Relaxed structures from a DFT study of Si on O's site in Ga2O3 (R-3c)

They can include metastable forms and reference structures, such as a clean host or a free molecule. Learned potentials proposed many of the starting structures, and made any amorphous part.

A periodic cell (Ga32O47Si, charge +5, net moment 1 μB), relaxed in HSE06:
80
Lattice="-4.9855 -8.6352 0 -9.971 0 0 -4.9855 -2.8784 -8.9624" pbc="T T T"
Ga -9.972 -8.671 -8.712
Ga -14.92 -8.614 -8.736
Ga -12.435 -4.372 -8.676
Ga -7.456 -4.366 -8.438
O -9.01 -10.178 -7.976
O -16.69 -8.756 -7.977
O -11.682 -8.805 -7.864
O -14.193 -7.075 -7.867
O -11.435 -5.8 -7.853
O -11.566 -2.843 -7.895
O -13.977 -10.031 -7.838
O -9.149 -7.178 -7.822
O -6.429 -5.774 -7.809
O -9.209 -4.541 -7.771
O -14.133 -4.432 -7.787
O -6.774 -2.759 -7.783
Ga -9.846 -2.89 -7.18
Ga -12.461 -7.238 -7.07
Ga -7.389 -7.213 -7.072
Ga -5.034 -2.905 -7.074
Ga -17.425 -10.134 -6.915
Ga -9.922 -5.934 -6.517
Ga -12.441 -10.085 -6.421
Ga -14.928 -5.783 -6.422
O -10.68 -10.277 -5.596
O -13.188 -8.549 -5.61
O -15.966 -7.247 -5.599
O -10.943 -7.237 -5.618
O -13.211 -5.964 -5.618
O -8.224 -5.985 -5.619
O -5.712 -4.198 -5.608
O -8.616 -2.913 -5.622
O -15.938 -10.144 -5.497
O -8.186 -8.866 -5.534
O -13.153 -2.767 -5.521
Ga -10.011 -8.661 -4.814
Ga -14.888 -8.601 -4.814
Ga -12.443 -4.452 -4.81
Ga -7.497 -4.363 -4.802
Si -12.443 -1.487 -4.497
Ga -12.444 -7.243 -4.202
Ga -7.472 -7.159 -4.165
Ga -5.043 -2.971 -4.171
Ga -9.86 -2.824 -4.072
O -6.73 -8.843 -3.478
O -11.693 -2.751 -3.458
O -3.934 -1.487 -3.477
O -11.41 -8.685 -3.381
O -14.219 -7.372 -3.379
O -9.199 -7.404 -3.397
O -11.692 -5.616 -3.397
O -6.717 -5.629 -3.384
O -9.006 -4.349 -3.436
O -3.947 -4.33 -3.399
O -6.754 -3.039 -3.394
O -9.197 -1.256 -3.35
Ga -9.943 -5.772 -2.591
Ga -4.987 -5.779 -2.584
Ga -7.421 -1.469 -2.542
Ga -2.472 -1.432 -2.067
Ga -14.853 -8.654 -1.887
Ga -9.971 -8.597 -1.928
Ga -12.479 -4.37 -1.928
Ga -7.454 -4.338 -1.933
O -5.768 -7.132 -1.193
O -10.705 -7.037 -1.184
O -13.476 -5.79 -1.195
O -8.457 -5.771 -1.165
O -10.722 -4.407 -1.203
O -5.879 -1.478 -1.194
O -13.127 -8.809 -1.148
O -5.713 -4.487 -1.146
O -8.203 -2.759 -1.132
O -8.303 -8.773 -1.003
O -3.197 -2.827 -1.016
O -10.879 -1.393 -1.014
Ga -12.446 -7.186 -0.563
Ga -7.465 -7.181 -0.304
Ga -9.924 -2.904 -0.294
Ga -4.989 -2.925 -0.34

A periodic cell (Ga32O47Si, charge +4), relaxed in HSE06:
80
Lattice="-4.9855 -8.6352 0 -9.971 0 0 -4.9855 -2.8784 -8.9624" pbc="T T T"
Ga -14.948 -8.662 -8.663
Ga -10.002 -8.61 -8.63
Ga -7.464 -4.306 -8.647
O -14.232 -7.038 -7.853
O -9.218 -4.485 -7.857
O -13.984 -10.086 -7.837
O -8.949 -10.101 -7.782
O -16.698 -8.815 -7.843
O -11.715 -8.782 -7.828
O -9.222 -7.046 -7.826
O -6.441 -5.726 -7.82
O -11.729 -5.598 -7.752
O -6.756 -2.735 -7.828
O -13.885 -4.277 -7.569
O -11.753 -3.038 -7.622
Ga -12.516 -7.276 -7.038
Ga -7.447 -7.203 -7.009
Ga -9.886 -2.907 -7.015
Ga -5.081 -2.827 -7.037
Si -12.368 -4.414 -6.627
Ga -12.483 -10.067 -6.417
Ga -17.393 -10.003 -6.436
Ga -9.866 -5.854 -6.394
Ga -15.004 -5.777 -6.39
O -13.173 -5.771 -5.709
O -10.844 -4.363 -5.73
O -15.713 -10.248 -5.583
O -10.681 -10.239 -5.589
O -13.224 -8.484 -5.607
O -8.225 -8.516 -5.591
O -15.942 -7.206 -5.599
O -10.967 -7.202 -5.626
O -8.178 -5.905 -5.59
O -5.688 -4.147 -5.581
O -8.488 -2.892 -5.592
Ga -14.952 -8.604 -4.775
Ga -9.961 -8.618 -4.791
Ga -7.492 -4.326 -4.773
Ga -12.624 -3.972 -4.404
Ga -12.439 -7.1 -4.187
Ga -7.482 -7.175 -4.138
Ga -9.944 -2.809 -4.128
Ga -5.138 -2.836 -4.078
O -11.467 -8.578 -3.407
O -9.239 -7.3 -3.359
O -14.187 -7.239 -3.401
O -9.049 -4.308 -3.401
O -6.83 -2.981 -3.362
O -4.214 -1.32 -3.402
O -9.236 -1.23 -3.378
O -6.491 -8.597 -3.332
O -6.744 -5.578 -3.339
O -11.788 -5.525 -3.319
O -4.114 -4.201 -3.219
O -11.627 -2.91 -3.223
Ga -7.496 -1.347 -2.743
Ga -10.008 -5.728 -2.564
Ga -5.029 -5.752 -2.514
Ga -2.509 -1.365 -2.497
Ga -9.974 -8.587 -1.956
Ga -14.995 -8.597 -1.939
Ga -7.513 -4.31 -1.918
Ga -12.483 -4.321 -1.787
O -13.218 -8.683 -1.18
O -8.348 -2.739 -1.177
O -5.953 -1.451 -1.2
O -8.246 -8.758 -1.127
O -10.777 -7.1 -1.076
O -5.747 -7.034 -1.1
O -8.496 -5.75 -1.121
O -13.519 -5.711 -1.069
O -10.76 -4.508 -1.089
O -3.202 -2.719 -1.085
O -5.808 -4.375 -1.032
O -10.894 -1.394 -1.015
Ga -12.523 -7.114 -0.353
Ga -7.498 -7.183 -0.322
Ga -10.04 -2.962 -0.35
Ga -4.926 -2.839 -0.343
Ga -7.514 -1.429 -0.11

A periodic cell (Ga32O47Si, charge +3, net moment 1 μB), relaxed in HSE06:
80
Lattice="-4.9855 -8.6352 0 -9.971 0 0 -4.9855 -2.8784 -8.9624" pbc="T T T"
Ga -10.005 -8.639 -8.666
Ga -12.477 -4.395 -8.706
Ga -15 -8.663 -8.641
Ga -7.502 -4.409 -8.486
O -9.105 -10.21 -7.963
O -11.636 -2.843 -7.963
O -16.768 -8.854 -7.868
O -11.72 -8.812 -7.851
O -14.227 -7.1 -7.85
O -11.481 -5.786 -7.853
O -14.026 -10.085 -7.815
O -9.204 -7.133 -7.797
O -6.491 -5.817 -7.801
O -14.192 -4.456 -7.81
O -9.235 -4.508 -7.829
O -6.827 -2.78 -7.841
Ga -5.144 -2.953 -7.105
Ga -7.464 -7.287 -6.99
Ga -12.467 -7.22 -7.046
Ga -9.94 -2.928 -7.042
Ga -17.622 -10.432 -6.778
Ga -12.457 -10.072 -6.424
Ga -14.957 -5.794 -6.418
Ga -9.964 -5.76 -6.409
O -10.65 -10.255 -5.629
O -13.126 -8.508 -5.599
O -15.936 -7.184 -5.561
O -10.936 -7.178 -5.592
O -13.225 -5.963 -5.618
O -8.234 -5.868 -5.589
O -5.725 -4.184 -5.616
O -10.707 -4.127 -5.619
O -8.465 -2.854 -5.602
O -8.192 -8.479 -5.453
O -15.708 -10.018 -5.446
Ga -12.53 -4.309 -4.93
Ga -10.011 -8.617 -4.796
Ga -14.805 -8.511 -4.791
Ga -7.494 -4.302 -4.772
Si -17.312 -9.926 -4.624
Ga -12.41 -7.145 -4.183
Ga -7.545 -7.089 -4.155
Ga -5.019 -2.967 -4.18
Ga -9.9 -2.835 -4.185
O -3.908 -1.442 -3.665
O -11.752 -2.654 -3.577
O -6.718 -8.763 -3.463
O -11.418 -8.652 -3.372
O -11.723 -5.531 -3.384
O -8.996 -4.282 -3.354
O -6.717 -3.01 -3.377
O -14.187 -7.343 -3.349
O -9.255 -7.323 -3.314
O -6.743 -5.602 -3.347
O -4.028 -4.334 -3.304
O -9.195 -1.272 -3.313
Ga -7.444 -1.454 -2.555
Ga -5.034 -5.795 -2.53
Ga -9.987 -5.702 -2.542
Ga -2.521 -1.458 -2.162
Ga -14.886 -8.682 -1.895
Ga -10.033 -8.538 -1.883
Ga -12.547 -4.413 -1.928
Ga -7.497 -4.332 -1.913
O -5.811 -7.151 -1.199
O -10.791 -4.413 -1.172
O -5.901 -1.478 -1.214
O -13.165 -8.801 -1.135
O -8.334 -8.782 -1.074
O -10.77 -7.005 -1.138
O -13.516 -5.81 -1.124
O -8.5 -5.76 -1.111
O -5.766 -4.487 -1.094
O -8.242 -2.763 -1.109
O -3.244 -2.826 -1.065
O -10.941 -1.425 -1.038
Ga -12.482 -7.198 -0.419
Ga -7.52 -7.201 -0.311
Ga -9.98 -2.931 -0.286
Ga -5.015 -2.919 -0.284

A periodic cell (Ga32O47Si, charge +2), relaxed in HSE06:
80
Lattice="-4.9855 -8.6352 0 -9.971 0 0 -4.9855 -2.8784 -8.9624" pbc="T T T"
Ga -14.969 -8.624 -8.682
Ga -9.99 -8.603 -8.657
Ga -12.482 -4.308 -8.629
Ga -7.506 -4.33 -8.576
O -13.975 -10.063 -7.891
O -9.016 -10.066 -7.851
O -16.707 -8.691 -7.864
O -14.225 -7.054 -7.887
O -9.224 -7.023 -7.87
O -9.236 -4.429 -7.866
O -11.688 -2.721 -7.896
O -6.775 -2.74 -7.852
O -11.706 -8.782 -7.828
O -11.505 -5.738 -7.831
O -6.481 -5.73 -7.831
O -14.165 -4.378 -7.716
Ga -12.475 -7.221 -7.056
Ga -5.07 -2.833 -7.111
Ga -7.503 -7.123 -7.014
Ga -9.969 -2.858 -7.05
Ga -17.398 -9.895 -6.56
Ga -9.969 -5.753 -6.451
Ga -12.46 -10.087 -6.413
Ga -14.981 -5.771 -6.44
O -15.495 -10.166 -5.66
O -10.649 -10.281 -5.612
O -13.166 -8.549 -5.578
O -8.288 -8.334 -5.638
O -15.937 -7.191 -5.595
O -10.964 -7.182 -5.605
O -13.279 -6.065 -5.646
O -8.242 -5.85 -5.629
O -10.675 -4.193 -5.62
O -5.709 -4.192 -5.567
O -8.386 -2.912 -5.613
Ga -9.981 -8.627 -4.862
Ga -12.448 -4.618 -4.94
Ga -14.924 -8.601 -4.781
Ga -7.513 -4.368 -4.77
Si -12.749 -2.41 -4.691
Ga -12.443 -7.3 -4.17
Ga -7.499 -7.209 -4.187
Ga -9.847 -2.828 -4.25
Ga -5.156 -3.115 -4.07
O -3.939 -1.642 -3.685
O -11.394 -8.715 -3.372
O -6.509 -8.621 -3.355
O -11.76 -5.626 -3.397
O -6.772 -5.638 -3.358
O -9.021 -4.308 -3.366
O -11.634 -2.7 -3.44
O -14.178 -7.352 -3.344
O -9.247 -7.385 -3.343
O -6.806 -3.031 -3.306
O -9.176 -1.295 -3.326
O -4.117 -4.395 -3.177
Ga -10.006 -5.726 -2.581
Ga -5.072 -5.838 -2.491
Ga -7.477 -1.443 -2.489
Ga -2.415 -1.322 -2.3
Ga -14.916 -8.635 -1.954
Ga -10.044 -8.519 -1.867
Ga -12.577 -4.375 -1.905
Ga -7.522 -4.318 -1.904
O -10.796 -4.405 -1.2
O -5.919 -1.435 -1.183
O -13.203 -8.777 -1.111
O -8.302 -8.748 -1.134
O -5.776 -7.094 -1.121
O -10.794 -6.992 -1.133
O -13.49 -5.795 -1.072
O -8.511 -5.754 -1.137
O -5.807 -4.451 -1.062
O -8.253 -2.733 -1.075
O -3.228 -2.732 -1.119
O -10.921 -1.38 -1.03
Ga -12.503 -7.208 -0.311
Ga -7.509 -7.17 -0.3
Ga -9.996 -2.904 -0.325
Ga -5.003 -2.874 -0.311

A periodic cell (Ga32O47Si), relaxed in HSE06:
80
Lattice="-4.9855 -8.6352 0 -9.971 0 0 -4.9855 -2.8784 -8.9624" pbc="T T T"
Ga -12.509 -4.46 -8.761
Ga -10.068 -8.535 -8.721
Ga -7.496 -4.317 -8.701
Ga -14.991 -8.677 -8.619
O -9.141 -9.963 -8.109
O -14.245 -4.609 -7.954
O -11.76 -8.77 -7.854
O -9.229 -7.022 -7.855
O -6.528 -5.738 -7.86
O -9.218 -4.436 -7.871
O -6.761 -2.743 -7.879
O -14.009 -10.126 -7.842
O -16.727 -8.748 -7.762
O -14.232 -7.14 -7.824
O -11.494 -5.805 -7.836
O -11.813 -3.025 -7.699
Ga -5.038 -2.768 -7.174
Ga -12.498 -7.218 -7.002
Ga -7.506 -7.087 -7.03
Ga -9.93 -2.927 -6.949
Ga -12.467 -10.077 -6.421
Ga -9.961 -5.783 -6.419
Ga -14.944 -5.741 -6.43
Si -12.95 -2.999 -6.33
Ga -17.189 -9.624 -6.058
O -10.733 -10.198 -5.585
O -15.456 -10.125 -5.554
O -13.152 -8.537 -5.562
O -15.924 -7.192 -5.589
O -10.93 -7.205 -5.581
O -13.235 -6.024 -5.58
O -8.218 -5.833 -5.608
O -5.749 -4.215 -5.555
O -8.396 -2.871 -5.584
O -8.298 -8.257 -5.537
O -10.541 -4.22 -5.538
Ga -7.483 -4.315 -4.785
Ga -9.992 -8.652 -4.749
Ga -14.855 -8.546 -4.712
Ga -12.383 -4.446 -4.716
Ga -12.427 -7.228 -4.181
Ga -5.083 -2.926 -4.181
Ga -7.496 -7.143 -4.134
Ga -9.928 -2.855 -4.137
O -4.192 -1.374 -3.483
O -6.519 -8.644 -3.414
O -11.698 -5.649 -3.353
O -4.023 -4.298 -3.367
O -11.458 -8.64 -3.321
O -14.163 -7.329 -3.33
O -9.242 -7.313 -3.284
O -6.723 -5.61 -3.345
O -8.982 -4.323 -3.329
O -11.645 -3.005 -3.29
O -6.75 -3.002 -3.342
O -9.197 -1.29 -3.299
Ga -4.974 -5.754 -2.55
Ga -2.501 -1.436 -2.563
Ga -9.977 -5.735 -2.498
Ga -7.477 -1.437 -2.537
Ga -7.498 -4.349 -1.953
Ga -14.965 -8.64 -1.906
Ga -10.013 -8.591 -1.893
Ga -12.479 -4.276 -1.942
O -8.269 -8.773 -1.154
O -5.827 -7.064 -1.223
O -13.455 -5.698 -1.19
O -8.254 -2.799 -1.16
O -13.222 -8.783 -1.097
O -8.499 -5.773 -1.109
O -10.759 -4.481 -1.1
O -5.766 -4.422 -1.122
O -3.274 -2.729 -1.136
O -5.967 -1.452 -1.14
O -10.982 -1.433 -1.127
O -10.816 -7.093 -1.005
Ga -7.511 -7.205 -0.318
Ga -12.595 -7.145 -0.255
Ga -10.005 -2.922 -0.317
Ga -4.985 -2.855 -0.289

A periodic cell (Ga32O47Si, charge -1, net moment 1 μB), relaxed in HSE06:
80
Lattice="-4.9855 -8.6352 0 -9.971 0 0 -4.9855 -2.8784 -8.9624" pbc="T T T"
Ga -14.96 -8.641 -8.669
Ga -10.01 -8.571 -8.702
Ga -12.473 -4.333 -8.663
Ga -7.487 -4.314 -8.702
O -9.078 -10 -8.042
O -13.982 -10.081 -7.854
O -11.736 -8.75 -7.869
O -9.219 -7.027 -7.859
O -6.511 -5.736 -7.866
O -14.233 -4.524 -7.916
O -9.203 -4.443 -7.874
O -11.642 -2.79 -7.943
O -6.759 -2.74 -7.876
O -16.691 -8.696 -7.813
O -14.219 -7.096 -7.842
O -11.493 -5.756 -7.824
Ga -5.043 -2.786 -7.17
Ga -12.484 -7.209 -7.021
Ga -7.496 -7.082 -7.018
Ga -9.966 -2.906 -7.029
Ga -12.506 -10.068 -6.417
Ga -9.957 -5.788 -6.445
Ga -14.956 -5.728 -6.417
Ga -17.201 -9.735 -6.315
Si -13.287 -2.892 -5.745
O -15.501 -10.136 -5.6
O -10.83 -10.132 -5.589
O -13.204 -8.521 -5.583
O -8.262 -8.325 -5.586
O -15.929 -7.188 -5.595
O -10.94 -7.202 -5.598
O -13.233 -6.031 -5.595
O -8.243 -5.862 -5.609
O -5.842 -4.282 -5.558
O -10.566 -4.229 -5.582
O -8.438 -2.883 -5.603
Ga -9.979 -8.661 -4.778
Ga -12.293 -4.554 -4.754
Ga -7.528 -4.329 -4.777
Ga -14.906 -8.573 -4.734
Ga -12.453 -7.279 -4.184
Ga -7.493 -7.177 -4.164
Ga -9.948 -2.853 -4.173
Ga -5.064 -2.966 -4.147
O -6.505 -8.646 -3.39
O -11.695 -5.688 -3.362
O -4.241 -1.294 -3.358
O -11.483 -8.646 -3.323
O -14.184 -7.348 -3.338
O -9.228 -7.31 -3.336
O -6.746 -5.642 -3.322
O -8.996 -4.322 -3.343
O -11.625 -3.001 -3.262
O -6.751 -3.018 -3.337
O -9.198 -1.307 -3.323
O -4.05 -4.364 -3.245
Ga -2.498 -1.444 -2.564
Ga -9.969 -5.759 -2.51
Ga -4.998 -5.791 -2.518
Ga -7.479 -1.449 -2.51
Ga -14.963 -8.653 -1.929
Ga -9.981 -8.626 -1.932
Ga -12.496 -4.299 -1.937
Ga -7.487 -4.33 -1.942
O -5.792 -7.076 -1.185
O -13.232 -8.791 -1.118
O -8.243 -8.757 -1.135
O -10.751 -7.06 -1.102
O -8.475 -5.758 -1.116
O -13.422 -5.748 -1.133
O -10.744 -4.461 -1.113
O -5.769 -4.435 -1.085
O -8.233 -2.777 -1.124
O -3.264 -2.73 -1.125
O -5.966 -1.46 -1.146
O -10.965 -1.428 -1.113
Ga -12.512 -7.213 -0.265
Ga -7.495 -7.193 -0.308
Ga -9.975 -2.893 -0.313
Ga -4.991 -2.856 -0.302

A periodic cell (Ga32O47Si, charge -2), relaxed in HSE06:
80
Lattice="-4.9855 -8.6352 0 -9.971 0 0 -4.9855 -2.8784 -8.9624" pbc="T T T"
Ga -14.961 -8.655 -8.675
Ga -9.992 -8.57 -8.698
Ga -7.472 -4.309 -8.699
Ga -12.473 -4.321 -8.64
O -9.056 -9.986 -8.038
O -14.238 -4.575 -7.972
O -11.614 -2.771 -7.962
O -11.732 -8.741 -7.893
O -14.217 -7.12 -7.859
O -9.209 -7.028 -7.858
O -6.521 -5.77 -7.901
O -9.191 -4.444 -7.877
O -6.728 -2.74 -7.875
O -13.97 -10.081 -7.849
O -16.679 -8.722 -7.796
O -11.492 -5.754 -7.815
Ga -4.996 -2.827 -7.161
Ga -12.486 -7.222 -7.032
Ga -7.479 -7.115 -7.013
Ga -9.955 -2.904 -7.029
Ga -9.934 -5.806 -6.451
Ga -12.486 -10.074 -6.417
Ga -14.963 -5.734 -6.444
Ga -17.264 -9.821 -6.34
O -15.524 -10.161 -5.605
O -10.846 -10.063 -5.612
O -13.22 -8.533 -5.591
O -8.26 -8.331 -5.588
O -15.927 -7.201 -5.602
O -10.943 -7.195 -5.604
O -13.243 -6.069 -5.622
O -8.231 -5.866 -5.615
O -5.864 -4.333 -5.605
O -10.537 -4.24 -5.603
Si -13.4 -2.879 -5.588
O -8.43 -2.88 -5.603
Ga -12.275 -4.582 -4.879
Ga -9.978 -8.662 -4.765
Ga -14.922 -8.591 -4.756
Ga -7.499 -4.321 -4.79
Ga -12.466 -7.281 -4.193
Ga -7.502 -7.172 -4.176
Ga -9.957 -2.854 -4.176
Ga -4.991 -2.93 -4.028
O -6.508 -8.638 -3.392
O -11.697 -5.669 -3.41
O -8.985 -4.311 -3.359
O -11.508 -8.626 -3.308
O -14.194 -7.363 -3.347
O -9.23 -7.27 -3.349
O -6.749 -5.649 -3.313
O -6.726 -3.013 -3.332
O -9.195 -1.311 -3.328
O -4.074 -4.411 -3.164
O -11.61 -2.981 -3.238
O -4.27 -1.178 -3.229
Ga -2.503 -1.434 -2.564
Ga -5.009 -5.825 -2.505
Ga -9.976 -5.739 -2.534
Ga -7.474 -1.449 -2.505
Ga -12.508 -4.304 -1.981
Ga -14.96 -8.664 -1.94
Ga -9.976 -8.606 -1.898
Ga -7.479 -4.335 -1.948
O -5.777 -7.084 -1.182
O -13.236 -8.792 -1.115
O -8.229 -8.731 -1.095
O -10.75 -7.048 -1.109
O -13.402 -5.757 -1.12
O -8.473 -5.758 -1.122
O -10.746 -4.473 -1.136
O -5.777 -4.433 -1.061
O -8.23 -2.787 -1.149
O -3.266 -2.727 -1.128
O -5.979 -1.452 -1.118
O -10.965 -1.426 -1.121
Ga -12.509 -7.212 -0.267
Ga -7.478 -7.18 -0.295
Ga -9.975 -2.909 -0.344
Ga -4.987 -2.852 -0.302

A periodic cell (Ga32O47Si, charge +1, net moment 1 μB), relaxed in HSE06:
80
Lattice="-4.9855 -8.6352 0 -9.971 0 0 -4.9855 -2.8784 -8.9624" pbc="T T T"
Ga -14.967 -8.635 -8.685
Ga -9.974 -8.611 -8.645
Ga -12.485 -4.308 -8.626
Ga -7.486 -4.329 -8.598
O -13.971 -10.062 -7.88
O -14.222 -7.057 -7.9
O -9.206 -7.032 -7.867
O -6.477 -5.754 -7.861
O -9.216 -4.438 -7.881
O -11.673 -2.739 -7.881
O -6.76 -2.742 -7.86
O -9.008 -10.067 -7.844
O -11.713 -8.769 -7.849
O -16.688 -8.724 -7.839
O -11.501 -5.736 -7.828
O -14.164 -4.364 -7.698
Ga -12.474 -7.219 -7.058
Ga -5.065 -2.809 -7.054
Ga -7.478 -7.149 -7.016
Ga -9.947 -2.876 -7.048
Ga -17.364 -9.94 -6.489
Ga -14.977 -5.763 -6.453
Ga -9.939 -5.796 -6.473
Ga -12.48 -10.071 -6.416
O -15.512 -10.152 -5.657
O -13.267 -6.063 -5.658
O -10.726 -10.217 -5.648
O -13.184 -8.534 -5.579
O -8.259 -8.338 -5.635
O -15.923 -7.184 -5.601
O -10.949 -7.198 -5.608
O -8.233 -5.862 -5.628
O -10.599 -4.223 -5.64
O -5.814 -4.243 -5.616
O -8.416 -2.889 -5.614
Ga -12.35 -4.623 -5.011
Ga -9.957 -8.655 -4.837
Ga -14.927 -8.59 -4.772
Ga -7.564 -4.351 -4.774
Si -12.979 -2.484 -4.686
Ga -12.437 -7.289 -4.176
Ga -7.499 -7.199 -4.19
Ga -9.924 -2.81 -4.245
Ga -5.136 -3.201 -4.145
O -3.946 -1.406 -3.58
O -11.409 -8.696 -3.363
O -11.744 -5.624 -3.413
O -9.039 -4.282 -3.365
O -11.739 -2.714 -3.447
O -6.468 -8.582 -3.348
O -14.161 -7.354 -3.335
O -9.243 -7.342 -3.34
O -6.781 -5.636 -3.343
O -6.78 -3.038 -3.322
O -9.183 -1.307 -3.322
O -4.14 -4.427 -3.116
Ga -10.005 -5.722 -2.576
Ga -5.078 -5.862 -2.472
Ga -7.46 -1.451 -2.505
Ga -2.43 -1.286 -2.344
Ga -14.903 -8.642 -1.945
Ga -10.018 -8.535 -1.895
Ga -12.585 -4.364 -1.933
Ga -7.508 -4.315 -1.909
O -10.8 -4.414 -1.209
O -5.922 -1.434 -1.18
O -13.195 -8.782 -1.102
O -8.283 -8.726 -1.12
O -5.763 -7.098 -1.113
O -10.78 -7.011 -1.125
O -8.505 -5.746 -1.133
O -8.251 -2.734 -1.077
O -3.228 -2.724 -1.119
O -13.466 -5.797 -1.049
O -5.812 -4.45 -1.038
O -10.92 -1.39 -1.05
Ga -12.49 -7.211 -0.282
Ga -7.499 -7.166 -0.289
Ga -10.002 -2.916 -0.339
Ga -4.99 -2.87 -0.329

A periodic cell (Ga32O47Si, charge +6), relaxed in DD-RSH-CAM:
80
Lattice="-4.9855 -8.6352 0 -9.971 0 0 -4.9855 -2.8784 -8.9624" pbc="T T T"
Ga -14.9 -8.599 -8.758
Ga -9.961 -8.702 -8.713
Ga -12.428 -4.376 -8.661
Ga -7.436 -4.382 -8.45
O -8.986 -10.196 -7.961
O -16.655 -8.789 -7.981
O -13.946 -10.013 -7.866
O -11.667 -8.81 -7.861
O -9.076 -7.237 -7.866
O -14.176 -7.07 -7.86
O -11.528 -2.885 -7.852
O -11.4 -5.803 -7.837
O -6.411 -5.786 -7.812
O -9.187 -4.573 -7.769
O -14.133 -4.435 -7.788
O -6.773 -2.769 -7.779
Ga -9.778 -2.891 -7.26
Ga -12.448 -7.239 -7.075
Ga -7.327 -7.25 -7.072
Ga -5.034 -2.907 -7.068
Ga -17.392 -10.16 -6.911
Ga -9.836 -6.071 -6.621
Ga -12.437 -10.074 -6.435
Ga -14.925 -5.775 -6.433
O -10.688 -10.271 -5.59
O -13.18 -8.53 -5.615
O -15.959 -7.247 -5.601
O -10.924 -7.225 -5.632
O -8.218 -6.009 -5.632
O -13.207 -5.921 -5.608
O -5.717 -4.192 -5.596
O -8.662 -2.923 -5.637
O -15.942 -10.135 -5.474
O -8.182 -8.902 -5.541
O -13.123 -2.802 -5.516
Ga -10.003 -8.658 -4.808
Ga -14.883 -8.586 -4.807
Ga -7.522 -4.376 -4.804
Ga -12.715 -4.431 -4.633
Si -12.441 -1.494 -4.498
Ga -12.441 -7.233 -4.216
Ga -7.481 -7.166 -4.172
Ga -5.127 -2.923 -4.162
Ga -9.84 -2.768 -4.043
O -6.749 -8.855 -3.477
O -9.048 -4.345 -3.477
O -11.69 -2.785 -3.499
O -3.933 -1.502 -3.49
O -11.41 -8.671 -3.388
O -14.221 -7.353 -3.382
O -9.209 -7.396 -3.408
O -11.713 -5.556 -3.438
O -6.745 -5.63 -3.383
O -6.81 -3.027 -3.384
O -4.059 -4.285 -3.317
O -9.187 -1.221 -3.332
Ga -9.953 -5.755 -2.599
Ga -5.028 -5.797 -2.558
Ga -7.418 -1.443 -2.513
Ga -2.484 -1.414 -2.082
Ga -14.842 -8.654 -1.875
Ga -9.969 -8.57 -1.941
Ga -7.459 -4.33 -1.933
Ga -12.472 -4.369 -1.85
O -5.761 -7.133 -1.184
O -10.714 -7.021 -1.208
O -13.475 -5.799 -1.2
O -8.458 -5.762 -1.177
O -10.711 -4.405 -1.191
O -5.872 -1.463 -1.204
O -13.118 -8.803 -1.13
O -5.727 -4.493 -1.13
O -8.196 -2.753 -1.118
O -8.308 -8.765 -1.009
O -3.195 -2.811 -1.023
O -10.885 -1.402 -1.033
Ga -12.44 -7.178 -0.556
Ga -4.996 -2.918 -0.389
Ga -7.465 -7.177 -0.309
Ga -9.911 -2.892 -0.283

A periodic cell (Ga32O47Si, charge +5, net moment 1 μB), relaxed in DD-RSH-CAM:
80
Lattice="-4.9855 -8.6352 0 -9.971 0 0 -4.9855 -2.8784 -8.9624" pbc="T T T"
Ga -9.97 -8.674 -8.713
Ga -14.919 -8.616 -8.738
Ga -12.432 -4.372 -8.675
Ga -7.452 -4.365 -8.451
O -9.003 -10.174 -7.964
O -16.685 -8.764 -7.967
O -11.684 -8.805 -7.867
O -14.192 -7.074 -7.87
O -11.429 -5.807 -7.858
O -11.568 -2.838 -7.889
O -13.973 -10.039 -7.847
O -9.139 -7.178 -7.831
O -6.427 -5.77 -7.811
O -9.201 -4.547 -7.777
O -14.138 -4.43 -7.791
O -6.774 -2.76 -7.786
Ga -9.841 -2.897 -7.187
Ga -12.462 -7.237 -7.066
Ga -7.377 -7.213 -7.073
Ga -5.037 -2.903 -7.072
Ga -17.422 -10.136 -6.905
Ga -9.911 -5.954 -6.534
Ga -12.442 -10.083 -6.43
Ga -14.929 -5.781 -6.432
O -10.684 -10.277 -5.598
O -13.191 -8.548 -5.612
O -15.964 -7.244 -5.599
O -10.94 -7.246 -5.624
O -13.216 -5.964 -5.615
O -8.219 -5.992 -5.623
O -5.711 -4.196 -5.606
O -8.615 -2.91 -5.623
O -15.947 -10.135 -5.488
O -8.185 -8.876 -5.528
O -13.153 -2.759 -5.509
Ga -10.012 -8.666 -4.807
Ga -14.889 -8.596 -4.807
Ga -12.479 -4.452 -4.785
Ga -7.499 -4.364 -4.794
Si -12.442 -1.485 -4.497
Ga -12.442 -7.245 -4.212
Ga -7.477 -7.16 -4.173
Ga -5.047 -2.966 -4.176
Ga -9.858 -2.814 -4.074
O -6.738 -8.847 -3.484
O -11.697 -2.741 -3.463
O -3.926 -1.487 -3.484
O -11.407 -8.685 -3.379
O -14.219 -7.373 -3.378
O -9.202 -7.399 -3.399
O -11.702 -5.613 -3.395
O -6.72 -5.633 -3.383
O -9.006 -4.341 -3.431
O -3.958 -4.329 -3.389
O -6.753 -3.039 -3.391
O -9.195 -1.253 -3.348
Ga -9.948 -5.766 -2.587
Ga -4.991 -5.784 -2.575
Ga -7.418 -1.467 -2.533
Ga -2.471 -1.432 -2.075
Ga -14.847 -8.657 -1.887
Ga -9.97 -8.59 -1.93
Ga -12.484 -4.374 -1.921
Ga -7.454 -4.338 -1.936
O -5.761 -7.135 -1.185
O -10.707 -7.033 -1.186
O -13.477 -5.796 -1.193
O -8.46 -5.769 -1.165
O -10.725 -4.411 -1.196
O -5.88 -1.471 -1.191
O -13.124 -8.807 -1.146
O -5.713 -4.492 -1.143
O -8.2 -2.756 -1.13
O -8.296 -8.773 -1.015
O -3.199 -2.821 -1.027
O -10.881 -1.399 -1.026
Ga -12.444 -7.186 -0.553
Ga -7.464 -7.181 -0.304
Ga -9.923 -2.904 -0.292
Ga -4.989 -2.924 -0.345
